Relaxed structures: CsRbIn2Br4

The Rb and Cs atoms of CsRbIn2Br4 were arranged in different patterns on the sites that they share. All patterns used one cell of 24 atoms with 6 of these sites, and the atoms and the lattice relaxed.

CsRbIn2Br4 (C2), C2 order with 100% unlike pairs, relaxed in r2SCAN (VASP):
{"group": "C2", "cell": {"a": 10.348, "b": 9.361, "c": 8.207, "beta": 125.15}, "sites": [["Br", "4c", 0.1989, 0.4262, 0.482], ["Br", "4c", 0.2066, 0.5727, 0.9993], ["Cs", "2a", 0, 0.8746, 0], ["In", "2a", 0, 0.3556, 0], ["In", "2b", 0, 0.6418, 0.5], ["Rb", "2b", 0, 0.1301, 0.5]]}

CsRbIn2Br4 (C2), C2 order with 100% unlike pairs, relaxed in PBEsol (VASP):
{"group": "C2", "cell": {"a": 9.972, "b": 9.407, "c": 8.092, "beta": 124.8}, "sites": [["Br", "4c", 0.208, 0.4161, 0.4792], ["Br", "4c", 0.2112, 0.5832, 0.9924], ["Cs", "2a", 0, 0.8732, 0], ["In", "2a", 0, 0.362, 0], ["In", "2b", 0, 0.6342, 0.5], ["Rb", "2b", 0, 0.132, 0.5]]}

CsRbIn2Br4 (C2), C2 order with 67% unlike pairs, relaxed in r2SCAN (VASP):
{"group": "C2", "cell": {"a": 23.845, "b": 9.356, "c": 8.731, "beta": 95.59}, "sites": [["Br", "4c", 0.0707, 0.3142, 0.3564], ["Br", "4c", 0.0717, 0.6655, 0.8797], ["Br", "4c", 0.0941, 0.1842, 0.8023], ["Br", "4c", 0.0971, 0.8312, 0.2948], ["Br", "4c", 0.2342, 0.179, 0.5213], ["Br", "4c", 0.2414, 0.8268, 0.0474], ["Cs", "2b", 0, 0.6187, 0.5], ["Cs", "4c", 0.1664, 0.8784, 0.674], ["In", "2a", 0, 0.8891, 0], ["In", "2b", 0, 0.1043, 0.5], ["In", "4c", 0.1652, 0.3957, 0.6579], ["In", "4c", 0.1681, 0.609, 0.175], ["Rb", "2a", 0, 0.3737, 0], ["Rb", "4c", 0.1666, 0.1231, 0.1597]]}

CsRbIn2Br4 (C2), C2 order with 67% unlike pairs, relaxed in PBEsol (VASP):
{"group": "C2", "cell": {"a": 23.188, "b": 9.517, "c": 8.496, "beta": 93.07}, "sites": [["Br", "4c", 0.0756, 0.3315, 0.3524], ["Br", "4c", 0.0757, 0.6521, 0.8742], ["Br", "4c", 0.0899, 0.1673, 0.8083], ["Br", "4c", 0.0924, 0.8451, 0.2983], ["Br", "4c", 0.2391, 0.1631, 0.5208], ["Br", "4c", 0.2452, 0.8415, 0.0383], ["Cs", "2b", 0, 0.6186, 0.5], ["Cs", "4c", 0.1658, 0.8785, 0.6721], ["In", "2a", 0, 0.8789, 0], ["In", "2b", 0, 0.1185, 0.5], ["In", "4c", 0.1655, 0.3827, 0.6617], ["In", "4c", 0.1679, 0.6205, 0.1717], ["Rb", "2a", 0, 0.3755, 0], ["Rb", "4c", 0.1671, 0.1219, 0.1614]]}

CsRbIn2Br4 (P1), relaxed in PBEsol (VASP):
24
Lattice="-5.3083 0.0059 -6.6503 -0.0043 -9.4886 0.0119 -9.5023 -4.7567 6.6662" pbc="T T T"
Br -4.259 -5.604 -5.06
Rb -6.411 -8.227 -4.963
In -6.438 -3.558 -4.998
Br -6.557 -4.05 -1.813
Br -11.53 -8.698 -1.672
Br -1.681 -8.579 -1.692
In -8.738 -6.108 -1.669
Rb -3.79 -5.971 -1.676
Cs -8.683 -10.729 -1.636
Br -5.925 -8.556 -1.557
In -3.792 -1.181 -1.624
Br -10.863 -3.981 -1.533
Br -8.908 -5.643 1.521
Br -3.891 -10.184 1.576
In -11.028 -12.983 1.671
Rb -11.073 -8.258 1.694
In -6.065 -8.134 1.72
Br -3.265 -5.645 1.693
Cs -6.073 -3.491 1.653
Br -8.261 -10.191 1.823
Br -13.176 -5.556 1.83
In -8.382 -10.787 4.984
Cs -8.419 -6 5.011
Br -10.573 -8.761 5.051
